Relaxed structures from a DFT study of Al on Zr's site in ZrSiO4 (I41/amd)

They can include metastable forms and reference structures, such as a clean host or a free molecule. Learned potentials proposed many of the starting structures, and made any amorphous part.

A periodic cell (AlO64Si16Zr15, charge -1), relaxed in r2SCAN:
96
Lattice="6.6226 -6.6226 5.988 6.6226 6.6226 5.988 -6.6226 -6.6226 5.988" pbc="T T T"
O -1.223 -1.658 2.675
O 1.223 -1.658 2.674
Si 0 -1.66 3.741
Zr 3.314 1.65 3.748
O 3.366 -2.876 4.189
O 3.37 -0.443 4.189
O 0 -2.878 4.815
O -0.001 -0.444 4.817
Zr 0 -4.975 5.237
Si 3.44 -1.659 5.282
O -4.527 -4.977 5.665
O -2.089 -4.967 5.672
O 2.089 -4.967 5.672
O 4.527 -4.977 5.666
O 2.09 1.647 5.673
O 4.527 1.659 5.665
O 2.168 -1.659 6.319
O 4.667 -1.659 6.355
Si -3.314 -4.971 6.742
Si 3.314 -4.971 6.743
Zr 0.001 -1.661 6.73
Si 3.315 1.652 6.742
Zr 6.622 4.964 6.739
Al 6.625 -1.656 7.026
O 0 -3.741 7.146
O 0 -6.178 7.175
O 6.623 -6.124 7.166
O 6.623 -3.621 7.169
O 6.623 0.3 7.163
O 6.623 2.805 7.167
O -3.313 -6.192 7.816
O 3.313 -6.192 7.817
O -3.323 -3.754 7.814
O 3.323 -3.754 7.814
O 3.321 0.435 7.814
O 3.316 2.873 7.817
Si 0 -4.949 8.237
Si 6.623 -4.873 8.216
Zr 3.349 -1.66 8.232
Si 6.623 1.551 8.212
Zr -3.293 -8.281 8.255
Zr 3.293 -8.281 8.252
O -1.216 -8.289 8.64
O 1.215 -8.289 8.641
O -1.22 -1.659 8.65
O 1.22 -1.659 8.65
O 5.414 -1.663 8.694
O 7.829 -1.663 8.692
O -1.232 -4.914 9.29
O 1.232 -4.914 9.29
O 5.405 -4.934 9.306
O 7.84 -4.934 9.306
O 5.406 1.609 9.305
O 7.839 1.61 9.305
Si 0 -8.281 9.745
Zr 3.307 -4.972 9.736
Si 0 -1.658 9.736
Zr 3.31 1.653 9.736
Zr 9.936 1.653 9.738
Si 6.622 -1.663 9.769
O 3.256 -9.498 10.177
O 3.254 -7.066 10.177
O 3.312 -2.881 10.166
O 9.933 -2.88 10.166
O 3.311 -0.438 10.166
O 9.934 -0.439 10.165
O 0 -9.568 10.692
O 0 -6.978 10.665
O 0 -2.875 10.819
O 6.622 -2.882 10.839
O 0 -0.438 10.817
O 6.623 -0.442 10.838
Zr 0 -11.534 11.227
Zr 0 -5.023 11.226
Zr 6.624 -4.968 11.225
Si 3.307 -1.659 11.235
Si 9.939 -1.659 11.235
Si 3.184 -8.282 11.271
O 2.096 -4.964 11.653
O 4.534 -4.976 11.661
O 1.955 -8.282 12.343
O 4.455 -8.282 12.308
O 2.089 -1.659 12.311
O 4.527 -1.66 12.307
O 8.718 -1.66 12.307
O 11.156 -1.659 12.311
Si 3.308 -4.971 12.73
Zr 6.623 -1.66 12.753
O 6.623 -6.201 13.138
O 6.623 -3.766 13.158
O 3.302 -6.188 13.803
O 3.308 -3.749 13.805
Zr 3.274 -8.284 14.221
Si 6.623 -4.991 14.226
O 5.392 -5.016 15.28
O 7.854 -5.016 15.28

A periodic cell (AlO64Si16Zr15, charge +1), relaxed in r2SCAN:
96
Lattice="6.6226 -6.6226 5.988 6.6226 6.6226 5.988 -6.6226 -6.6226 5.988" pbc="T T T"
O -1.208 -1.676 2.678
O 1.233 -1.657 2.7
Si 0 -1.662 3.756
Zr 3.305 1.638 3.755
O 3.394 -2.861 4.179
O 3.357 -0.438 4.198
O -0.026 -0.453 4.839
O -0.021 -2.863 4.856
Zr -0.005 -4.975 5.231
Si 3.444 -1.657 5.275
O 4.524 -4.967 5.653
O -4.537 -4.934 5.678
O -2.097 -4.94 5.676
O 2.085 -4.912 5.657
O 2.099 1.646 5.67
O 4.544 1.634 5.663
O 2.183 -1.669 6.327
O 4.692 -1.63 6.327
Si 3.311 -4.943 6.726
Zr 0.097 -1.664 6.728
Si 3.325 1.644 6.741
Si -3.319 -4.941 6.752
Zr 6.657 4.984 6.769
O 0.04 -6.179 7.143
Al 6.398 -1.671 7.127
O 6.546 0.323 7.141
O 6.626 -6.115 7.171
O -0.034 -3.738 7.189
O 6.603 -3.596 7.161
O 6.629 2.817 7.155
O -3.31 -6.174 7.821
O 3.308 -6.17 7.785
O -3.339 -3.732 7.847
O 3.333 -3.725 7.808
O 3.326 0.424 7.814
O 3.341 2.868 7.807
Zr 3.339 -8.273 8.188
Si 0.012 -4.981 8.24
Si 6.626 -4.855 8.21
Si 6.601 1.563 8.213
Zr -3.287 -8.268 8.257
Zr 3.337 -1.643 8.269
O 1.249 -8.376 8.563
O -1.176 -1.656 8.632
O 7.84 -1.654 8.565
O -1.181 -8.132 8.695
O 1.247 -1.666 8.657
O 5.417 -1.655 8.729
O -1.183 -5.065 9.349
O 1.232 -4.947 9.312
O 5.414 -4.906 9.305
O 7.84 -4.927 9.305
O 5.394 1.626 9.312
O 7.827 1.62 9.292
Si 0.066 -8.461 9.651
Zr 3.329 -4.927 9.716
Si 0.031 -1.664 9.735
Si 6.691 -1.657 9.74
Zr 3.292 1.657 9.738
Zr 9.931 1.674 9.729
O 3.154 -9.474 10.139
O 3.273 -7.022 10.073
O 3.314 -2.858 10.177
O 9.993 -2.876 10.19
O 3.312 -0.427 10.18
O 9.956 -0.438 10.186
O -0.093 -9.689 10.599
O 0.516 -7.226 10.781
O 0.012 -2.888 10.81
O 6.7 -2.872 10.811
O 0.024 -0.467 10.827
O 6.697 -0.439 10.804
Si 3.055 -8.206 11.121
Zr -0.013 -11.604 11.222
Zr 6.619 -4.966 11.227
Zr 0.018 -4.929 11.253
Si 9.98 -1.654 11.258
Si 3.327 -1.644 11.255
O 2.093 -4.971 11.661
O 4.528 -4.99 11.657
O 1.408 -7.94 11.77
O 2.11 -1.654 12.331
O 8.75 -1.657 12.296
O 4.557 -1.648 12.316
O 11.2 -1.65 12.316
O 4.045 -8.272 12.365
Si 3.312 -4.976 12.739
Zr 6.65 -1.655 12.704
O 6.629 -6.222 13.118
O 6.585 -3.766 13.168
O 3.243 -6.197 13.813
O 3.337 -3.744 13.807
Si 6.609 -5.017 14.215
Zr 3.36 -8.266 14.353
O 5.375 -5.103 15.26
O 7.846 -5.049 15.267

A periodic cell (AlO64Si16Zr15, atomic moments summing to 0.8 μB), relaxed in r2SCAN:
96
Lattice="6.6226 -6.6226 5.988 6.6226 6.6226 5.988 -6.6226 -6.6226 5.988" pbc="T T T"
O -1.233 -1.477 2.603
O 1.232 -1.477 2.604
Si -0.001 -1.585 3.636
Zr 3.33 1.648 3.753
O -0.001 -3.169 4.11
O 3.261 -2.886 4.16
O 3.358 -0.454 4.196
O -0.001 -0.606 4.9
Zr 0 -5.145 5.323
Si 3.349 -1.688 5.271
O -4.522 -4.965 5.67
O -2.078 -4.979 5.684
O 2.078 -4.98 5.683
O 4.522 -4.965 5.668
O 2.082 1.635 5.676
O 4.527 1.685 5.67
O 2.074 -1.706 6.304
O 4.563 -1.741 6.343
Si -3.309 -4.974 6.749
Si 3.309 -4.974 6.749
O 6.624 0.008 6.689
Si 3.313 1.644 6.743
Zr 6.624 5.076 6.689
Al 6.642 -1.841 6.848
Zr 0 -1.597 6.869
O 6.622 -6.091 7.114
O 0 -3.734 7.063
O 0 -6.188 7.226
O 6.625 -3.668 7.199
O 6.622 2.918 7.263
O -3.281 -6.196 7.818
O 3.281 -6.197 7.817
O -3.325 -3.766 7.826
O 3.323 -3.767 7.825
O 3.261 0.421 7.806
O 3.342 2.866 7.817
Zr -3.289 -8.281 8.237
Zr 3.289 -8.28 8.242
Si 0 -4.898 8.238
Si 6.623 -4.914 8.237
Zr 3.376 -1.674 8.215
O -1.214 -8.359 8.663
O 1.213 -8.359 8.661
O -1.221 -1.656 8.69
O 1.221 -1.655 8.689
O 5.411 -1.659 8.657
O 7.83 -1.659 8.65
Si 6.622 2.323 8.736
O 5.41 -5.001 9.318
O 7.835 -5.003 9.319
O -1.233 -4.828 9.279
O 1.233 -4.827 9.279
O 5.373 1.486 9.294
O 7.87 1.486 9.293
Si 0 -8.263 9.749
Zr 3.294 -4.973 9.742
Si 6.622 -1.682 9.714
Zr 3.301 1.634 9.736
Zr 9.942 1.635 9.734
Si 0 -1.637 9.767
O 3.36 -9.51 10.149
O 3.263 -7.075 10.185
O 3.347 -2.883 10.157
O 9.896 -2.883 10.157
O 3.32 -0.44 10.163
O 9.924 -0.441 10.163
O 0.002 -6.857 10.52
O 6.625 -2.912 10.792
O 0 -0.379 10.794
O 0.001 -9.374 10.917
O 0 -2.828 10.866
O 6.625 -0.507 10.86
Zr 0.001 -11.484 11.247
Zr 6.62 -4.976 11.222
Si 3.325 -1.666 11.226
Si 9.92 -1.666 11.226
Si 3.273 -8.31 11.258
Zr 0 -4.982 11.256
O 4.54 -4.987 11.665
O 2.094 -4.937 11.658
O 2.057 -8.365 12.33
O 4.544 -8.328 12.295
O 2.1 -1.653 12.289
O 4.541 -1.666 12.307
O 8.706 -1.667 12.309
O 11.144 -1.654 12.289
Si 3.308 -4.977 12.732
Zr 6.621 -1.706 12.753
O 6.623 -3.765 13.124
O 6.622 -6.175 13.194
O 3.359 -6.202 13.793
O 3.28 -3.756 13.806
Zr 3.25 -8.295 14.206
Si 6.622 -4.936 14.242
O 5.408 -4.898 15.312
O 7.836 -4.898 15.312

A periodic cell (AlO64Si16Zr15, charge -1), relaxed in r2SCAN:
96
Lattice="6.6226 -6.6226 5.988 6.6226 6.6226 5.988 -6.6226 -6.6226 5.988" pbc="T T T"
O -1.219 -1.659 2.669
O 1.221 -1.656 2.673
Si 0 -1.657 3.741
Zr 3.313 1.654 3.743
O 3.367 -2.872 4.182
O 3.368 -0.442 4.181
O 0.001 -2.875 4.815
O -0.001 -0.438 4.812
Zr -0.001 -4.977 5.227
Si 3.437 -1.657 5.275
O -4.527 -4.974 5.661
O -2.09 -4.963 5.666
O 2.091 -4.965 5.666
O 4.525 -4.971 5.659
O 2.09 1.649 5.664
O 4.526 1.661 5.661
O 2.172 -1.657 6.315
O 4.677 -1.659 6.334
Si -3.314 -4.969 6.736
Si 3.314 -4.968 6.737
Zr -0.001 -1.652 6.732
Si 3.312 1.654 6.736
Zr 6.626 4.967 6.733
Al 6.628 -1.648 6.905
O 0.003 -3.741 7.148
O -0.002 -6.175 7.161
O 6.622 -6.117 7.157
O 6.623 -3.615 7.153
O 6.62 0.307 7.16
O 6.624 2.805 7.157
O -3.313 -6.19 7.811
O 3.316 -6.19 7.809
O -3.32 -3.752 7.808
O 3.316 -3.753 7.81
O 3.322 0.438 7.807
O 3.311 2.876 7.809
Zr -3.296 -8.283 8.243
Zr 3.299 -8.281 8.247
Si 0 -4.953 8.232
Si 6.622 -4.863 8.204
Zr 3.356 -1.655 8.225
Si 6.623 1.556 8.209
O -1.214 -8.277 8.637
O 1.216 -8.27 8.636
O -1.223 -1.66 8.646
O 1.219 -1.656 8.644
O 5.395 -1.657 8.694
O 7.835 -1.654 8.678
O -1.228 -4.938 9.29
O 1.228 -4.943 9.29
O 5.407 -4.922 9.297
O 7.838 -4.924 9.296
O 5.405 1.616 9.298
O 7.84 1.614 9.298
Si 0.001 -8.28 9.738
Zr 3.311 -4.967 9.733
Si -0.001 -1.658 9.727
Si 6.62 -1.655 9.741
Zr 3.306 1.653 9.729
Zr 9.939 1.655 9.726
O 3.254 -9.496 10.17
O 3.262 -7.063 10.169
O 3.3 -2.879 10.16
O 9.935 -2.877 10.158
O 3.305 -0.435 10.161
O 9.936 -0.435 10.16
O 0.006 -9.554 10.704
O -0.001 -7.022 10.729
O 0.001 -2.878 10.808
O 6.627 -2.873 10.821
O -0.003 -0.441 10.81
O 6.625 -0.439 10.823
Zr 0 -11.533 11.224
Zr -0.001 -5.03 11.226
Zr 6.621 -4.96 11.221
Si 3.303 -1.657 11.228
Si 9.939 -1.657 11.227
Si 3.191 -8.279 11.261
O 2.094 -4.968 11.649
O 4.533 -4.968 11.653
O 1.951 -8.278 12.321
O 4.453 -8.283 12.303
O 2.088 -1.655 12.306
O 4.526 -1.657 12.297
O 8.72 -1.655 12.3
O 11.157 -1.658 12.303
Si 3.309 -4.968 12.723
Zr 6.62 -1.658 12.734
O 6.62 -6.196 13.132
O 6.626 -3.757 13.153
O 3.304 -6.185 13.795
O 3.307 -3.747 13.797
Zr 3.264 -8.277 14.21
Si 6.622 -4.985 14.217
O 5.395 -5.002 15.276
O 7.85 -5.007 15.275

A periodic cell (AlO64Si16Zr15, charge -1), relaxed in r2SCAN:
96
Lattice="6.6226 -6.6226 5.988 6.6226 6.6226 5.988 -6.6226 -6.6226 5.988" pbc="T T T"
O -1.22 -1.657 2.67
O 1.221 -1.656 2.67
Si 0.001 -1.656 3.742
Zr 3.312 1.655 3.741
O 3.355 -2.874 4.177
O 3.354 -0.439 4.178
O 0 -2.877 4.813
O 0 -0.435 4.813
Zr 0 -4.979 5.228
Si 3.419 -1.657 5.268
O -4.526 -4.97 5.661
O -2.088 -4.965 5.664
O 2.088 -4.965 5.664
O 4.526 -4.971 5.661
O 2.089 1.652 5.663
O 4.526 1.656 5.662
O 2.16 -1.657 6.313
O 4.656 -1.656 6.329
Si -3.31 -4.968 6.736
Si 3.311 -4.968 6.736
Zr 0.001 -1.657 6.734
Al 6.626 -1.646 6.73
Si 3.311 1.655 6.736
Zr 6.622 4.967 6.737
O 6.623 -3.621 7.141
O 6.623 0.312 7.146
O 0 -6.181 7.158
O 6.623 -6.12 7.16
O 0 -3.744 7.154
O 6.623 2.809 7.158
O -3.314 -6.191 7.808
O 3.315 -6.191 7.808
O -3.309 -3.753 7.811
O 3.309 -3.754 7.81
O 3.31 0.439 7.81
O 3.313 2.878 7.808
Zr -3.298 -8.278 8.247
Zr 3.299 -8.279 8.243
Si 0 -4.961 8.232
Si 6.623 -4.859 8.202
Zr 3.361 -1.656 8.231
Si 6.623 1.551 8.205
O -1.215 -8.274 8.643
O 1.216 -8.275 8.643
O -1.221 -1.656 8.648
O 1.22 -1.656 8.648
O 5.377 -1.655 8.707
O 7.86 -1.654 8.696
O -1.224 -4.96 9.297
O 1.224 -4.96 9.298
O 5.405 -4.923 9.293
O 7.84 -4.924 9.293
O 5.406 1.614 9.295
O 7.84 1.614 9.294
Si 0.001 -8.281 9.736
Zr 3.31 -4.967 9.729
Si 0 -1.657 9.73
Si 6.622 -1.656 9.723
Zr 3.311 1.653 9.73
Zr 9.935 1.653 9.73
O 3.27 -9.496 10.164
O 3.272 -7.062 10.165
O 3.295 -2.882 10.166
O 9.946 -2.881 10.164
O 3.296 -0.431 10.166
O 9.946 -0.432 10.164
O 0.001 -9.528 10.748
O 0.002 -7.05 10.773
O 0 -2.879 10.811
O 6.625 -2.872 10.817
O 0.001 -0.438 10.813
O 6.625 -0.44 10.817
Zr 0 -11.542 11.23
Zr 0 -5.018 11.232
Zr 6.624 -4.954 11.213
Si 3.302 -1.657 11.229
Si 9.943 -1.657 11.229
Si 3.208 -8.28 11.255
O 2.097 -4.967 11.65
O 4.535 -4.97 11.651
O 1.969 -8.279 12.314
O 4.465 -8.28 12.301
O 2.087 -1.657 12.309
O 4.525 -1.657 12.3
O 8.721 -1.657 12.3
O 11.159 -1.657 12.307
Si 3.312 -4.968 12.724
Zr 6.624 -1.655 12.724
O 6.623 -6.192 13.138
O 6.623 -3.753 13.148
O 3.313 -6.183 13.798
O 3.31 -3.745 13.796
Zr 3.261 -8.28 14.217
Si 6.623 -4.977 14.218
O 5.397 -4.985 15.281
O 7.848 -4.985 15.282

A periodic cell (AlO168Si42Zr41, charge -1), relaxed in r2SCAN:
252
Lattice="-13.2452 0 5.988 -6.6226 -13.2452 0 3.3113 3.3113 14.9701" pbc="T T T"
O -4.685 -8.278 0.362
Si -3.312 -4.967 0.748
O -6.623 -12.716 1.176
O -6.625 -10.222 1.174
O -9.934 -12.811 1.822
O -3.314 -6.18 1.827
O -3.311 -3.746 1.822
Si -6.625 -11.468 2.225
Si -6.622 -5.092 2.225
Zr -3.311 -1.655 2.244
O -7.833 -8.28 2.705
O -5.426 -8.28 2.702
O -5.404 -1.681 2.666
O -1.218 -1.629 2.667
O -12.029 -11.598 3.319
O -7.841 -11.531 3.314
O -5.409 -11.529 3.314
O -7.838 -5.028 3.315
O -5.406 -5.027 3.314
Zr -9.93 -11.582 3.738
Zr -9.927 -4.973 3.742
Zr -3.314 -4.972 3.739
Si -6.623 -1.671 3.738
Si -6.629 -8.279 3.782
O -9.943 -9.498 4.176
O -9.943 -7.058 4.176
O -3.32 -7.057 4.173
O -9.933 -2.877 4.17
O -3.309 -2.875 4.165
O -3.312 -0.434 4.166
O -13.264 -9.493 4.815
O -13.263 -7.058 4.817
O -6.623 -2.887 4.812
O -6.624 -0.445 4.806
O 0.002 -0.423 4.814
O -6.63 -9.494 4.854
O -6.629 -7.063 4.853
Zr -13.25 -11.589 5.234
Zr -6.625 -11.58 5.234
Si -9.956 -8.278 5.248
Zr -13.247 -4.95 5.243
Zr -6.622 -4.976 5.234
Si -9.933 -1.654 5.237
Si -3.309 -1.655 5.237
O -17.773 -11.592 5.659
O -15.338 -11.589 5.663
O -11.158 -11.587 5.662
O -8.717 -11.592 5.664
O -11.154 -4.964 5.668
O -8.714 -4.962 5.666
O -4.529 -4.961 5.663
O -2.083 -4.966 5.661
O -15.441 -8.276 6.312
O -11.182 -8.275 6.315
O -8.737 -8.277 6.325
O -4.535 -8.279 6.322
O -8.713 -1.656 6.311
O -4.529 -1.656 6.309
O -2.088 -1.655 6.309
O -11.151 -1.645 6.312
Si -16.559 -11.588 6.734
Si -9.938 -11.587 6.734
Zr -13.301 -8.269 6.726
Si -9.934 -4.964 6.739
Si -3.305 -4.966 6.732
Zr -6.621 -1.656 6.734
Zr -13.245 -1.599 6.736
Zr -6.635 -8.277 6.753
O -13.259 -10.364 7.156
O -6.628 -10.374 7.172
O -13.254 -6.171 7.158
O -6.626 -6.182 7.168
O -13.242 -3.722 7.162
O -6.623 -3.743 7.159
O -6.624 0.439 7.156
O 0 0.433 7.164
O -16.563 -10.374 7.811
O -9.94 -10.369 7.808
O -9.936 -6.183 7.813
O -3.306 -6.185 7.804
O -9.932 -3.743 7.81
O -3.303 -3.746 7.804
O -9.936 0.437 7.809
O -3.313 0.437 7.803
Si -13.252 -11.584 8.229
Zr -16.615 -8.278 8.221
Zr -9.956 -8.276 8.232
Zr -3.315 -8.281 8.234
Si -6.622 -4.96 8.236
Si -13.244 -4.946 8.229
Zr -9.933 -1.652 8.232
Zr -3.308 -1.654 8.235
Si -0.003 1.65 8.239
O -14.489 -8.273 8.645
O -12.049 -8.273 8.649
O -7.854 -8.275 8.664
O -5.413 -8.276 8.662
O -7.843 -1.657 8.656
O -5.404 -1.656 8.654
O -1.212 -1.66 8.654
O -12.025 -1.627 8.653
O -14.47 -11.588 9.303
O -12.031 -11.584 9.3
O -14.461 -4.955 9.306
O -12.023 -4.958 9.306
O -7.841 -4.961 9.308
O -5.399 -4.962 9.299
O -1.224 1.651 9.309
O 1.219 1.65 9.309
Zr -16.566 -11.582 9.726
Si -13.271 -8.275 9.72
Si -6.633 -8.278 9.736
Zr -9.925 -4.966 9.735
Zr -3.299 -4.968 9.738
Si -6.622 -1.655 9.729
Si 0.007 -1.658 9.729
Si -13.243 -1.639 9.726
Zr -3.315 1.655 9.731
O -3.31 -7.071 10.143
O -3.306 -2.865 10.145
O -3.312 -0.43 10.138
O -16.567 -9.498 10.161
O -9.944 -9.497 10.153
O -9.942 -7.059 10.157
O -9.933 -2.873 10.154
O -9.934 -0.434 10.156
O -13.259 -9.494 10.797
O -6.635 -9.502 10.801
O -13.257 -7.056 10.797
O -6.632 -7.058 10.807
O -13.241 -2.865 10.794
O -6.624 -2.874 10.803
O -6.63 -0.432 10.795
O 0.011 -0.436 10.797
Si -16.565 -8.278 11.23
Si -9.935 -8.28 11.229
Si -3.312 -8.29 11.219
Zr -13.236 -4.964 11.224
Zr -6.591 -4.966 11.243
Si -9.928 -1.655 11.229
Si -3.309 -1.645 11.22
Zr -6.625 1.654 11.224
Zr -0.003 1.653 11.232
O -15.34 -11.59 11.65
O -4.517 -4.971 11.61
O -2.088 -4.972 11.608
O -17.78 -11.598 11.653
O -11.136 -4.969 11.659
O -8.694 -4.97 11.657
O -4.533 1.646 11.654
O -2.097 1.645 11.655
O 2.093 1.666 11.656
O -15.341 -8.278 12.3
O -11.155 -8.283 12.301
O -8.715 -8.283 12.3
O -4.54 -8.312 12.277
O -11.149 -1.66 12.301
O -8.709 -1.661 12.301
O -4.538 -1.619 12.275
O -2.079 -1.617 12.275
Zr -13.248 -8.278 12.72
Zr -6.613 -8.273 12.729
Si -9.91 -4.975 12.729
Si -3.302 -4.968 12.713
Zr -13.241 -1.655 12.723
Zr -6.608 -1.664 12.727
Zr -0.008 -1.665 12.727
Si -3.314 1.629 12.734
Si -9.936 1.65 12.723
O -13.244 -10.371 13.149
O -13.227 -6.187 13.141
O -13.226 -3.747 13.141
O -6.63 0.435 13.145
O 0.007 0.435 13.149
O -6.63 -10.371 13.15
O -6.545 -6.184 13.166
O -6.544 -3.753 13.165
O -3.306 -6.247 13.67
O -3.305 -3.681 13.658
O -16.56 -10.375 13.794
O -9.936 -10.39 13.802
O -9.905 -6.194 13.803
O -9.903 -3.756 13.804
O -9.933 0.43 13.796
O -3.313 0.415 13.812
Zr -9.93 -8.299 14.224
Zr -3.311 -8.194 14.214
Si -13.215 -4.968 14.217
Zr -9.925 -1.663 14.224
Zr -3.309 -1.74 14.214
Si -6.624 1.651 14.219
Si 0 1.654 14.222
Si -6.471 -4.968 14.257
O -14.462 -8.276 14.641
O -12.023 -8.279 14.642
O -7.841 -8.281 14.647
O -5.406 -8.279 14.644
O -12.018 -1.662 14.644
O -7.839 -1.659 14.648
O -5.405 -1.655 14.644
O -1.214 -1.656 14.643
O -14.441 -4.967 15.28
O -11.996 -4.97 15.289
O -7.739 -4.97 15.298
O -5.25 -4.968 15.335
O -5.405 1.643 15.293
O -1.219 1.644 15.296
O -7.844 1.653 15.293
O 1.218 1.666 15.297
Si -13.242 -8.28 15.715
Si -6.62 -8.279 15.719
Zr -9.886 -4.978 15.716
Si -6.618 -1.657 15.72
Zr -3.312 1.597 15.718
Zr -9.936 1.653 15.721
Al -3.314 -4.969 16.007
O -16.557 -9.506 16.128
O -9.935 -9.524 16.142
O -9.925 -7.076 16.14
O -3.311 -3.027 16.144
O -9.922 -2.882 16.145
O -3.31 -0.532 16.147
O -9.932 -0.441 16.145
O -13.238 -9.503 16.783
O -13.236 -7.061 16.789
O -6.622 -7.065 16.797
O -13.233 -2.877 16.79
O -6.619 -2.871 16.798
O -6.622 -0.437 16.794
Si -9.934 -8.299 17.211
Zr -13.252 -4.969 17.225
Zr -6.575 -4.967 17.207
Si -9.931 -1.661 17.218
Zr -6.626 1.654 17.215
O -11.152 -4.97 17.634
O -8.708 -4.97 17.636
O -4.53 1.627 17.634
O -8.717 1.663 17.644
O -15.328 -8.314 18.263
O -11.155 -8.283 18.285
O -11.153 -1.657 18.289
O -8.714 -1.654 18.294
Zr -13.255 -8.27 18.713
Si -9.935 -4.964 18.707
Si -9.935 1.68 18.723
O -13.316 -3.752 19.15
O -6.614 2.873 19.132
O -13.315 -6.184 19.151
O -9.935 0.454 19.791
O -9.933 2.895 19.8
Si -13.396 -4.967 20.241
O -12.025 -1.654 20.635
